Relaxed structures: MoSTe

Sheets with different numbers of (0001) layers were taken from layered MoSTe, stacked as in the bulk. Each sheet stands free in vacuum, and its atoms and in-plane lattice relaxed.

A sheet of MoSTe (P63mc), 1 layer, relaxed in PBE+D3(BJ) (VASP):
3
Lattice="3.3254 0 0 -1.6627 2.8799 0 0 0 16.3928" pbc="T T F"
S 1.663 0.96 6.499
Mo 0 1.92 7.978
Te 1.663 0.96 9.891

A sheet of MoSTe (P63mc), 2 layers, relaxed in PBE+D3(BJ) (VASP):
6
Lattice="3.321 0 0 -1.6605 2.8761 0 0 0 22.7633" pbc="T T F"
S 1.661 0.959 6.46
Mo 0 1.917 7.939
Te 1.661 0.959 9.854
S 0 1.917 12.907
Mo 1.661 0.959 14.388
Te 0 1.917 16.3

A sheet of MoSTe (P63mc), 4 layers, relaxed in PBE+D3(BJ) (VASP):
12
Lattice="3.3201 0 0 -1.6601 2.8753 0 0 0 35.5043" pbc="T T F"
S 1.66 0.958 6.431
Mo 0 1.917 7.899
Te 1.66 0.958 9.822
S 0 1.917 12.845
Mo 1.66 0.958 14.317
Te 0 1.917 16.237
S 1.66 0.958 19.264
Mo 0 1.917 20.738
Te 1.66 0.958 22.657
S 0 1.917 25.686
Mo 1.66 0.958 27.163
Te 0 1.917 29.084
